Relaxed structures: Ta5P6

Biaxial strain was applied to Ta5P6 in the (10-10) plane. Positive strain is tensile. The atoms and the rest of the lattice relaxed, so that the only stress is the imposed one.

Ta5P6 (P63/mcm), +0.75% biaxial strain in the (10-10) plane, relaxed in PBEsol (VASP):
{"group": "Cmcm", "cell": {"a": 10.293, "b": 6.021, "c": 11.695}, "sites": [["P", "8f", 0, 0.3087, 0.6185], ["P", "16h", 0.1548, 0.1563, 0.1185], ["Ta", "4c", 0, 0.3466, 0.25], ["Ta", "8e", 0.1664, 0.5, 0], ["Ta", "8g", 0.1722, 0.1698, 0.75]]}

Ta5P6 (P63/mcm), +1.5% biaxial strain in the (10-10) plane, relaxed in PBEsol (VASP):
{"group": "Cmcm", "cell": {"a": 10.249, "b": 6.066, "c": 11.782}, "sites": [["P", "8f", 0, 0.31, 0.1191], ["P", "16h", 0.1557, 0.1587, 0.6191], ["Ta", "4c", 0, 0.347, 0.75], ["Ta", "8e", 0.1664, 0.5, 0], ["Ta", "8g", 0.1714, 0.1669, 0.25]]}

Ta5P6 (P63/mcm), +2.25% biaxial strain in the (10-10) plane, relaxed in PBEsol (VASP):
{"group": "Cmcm", "cell": {"a": 10.199, "b": 6.11, "c": 11.869}, "sites": [["P", "8f", 0, 0.3111, 0.6197], ["P", "16h", 0.1565, 0.161, 0.1196], ["Ta", "4c", 0, 0.3477, 0.25], ["Ta", "8e", 0.1664, 0.5, 0], ["Ta", "8g", 0.171, 0.1637, 0.75]]}

Ta5P6 (P63/mcm), +2.25% biaxial strain in the (10-10) plane, other dimensions held, relaxed in PBEsol (VASP):
{"group": "Cmcm", "cell": {"a": 10.351, "b": 6.11, "c": 11.869}, "sites": [["P", "8f", 0, 0.3148, 0.6204], ["P", "16h", 0.1579, 0.1605, 0.12], ["Ta", "4c", 0, 0.3436, 0.25], ["Ta", "8e", 0.1664, 0.5, 0], ["Ta", "8g", 0.1704, 0.1657, 0.75]]}
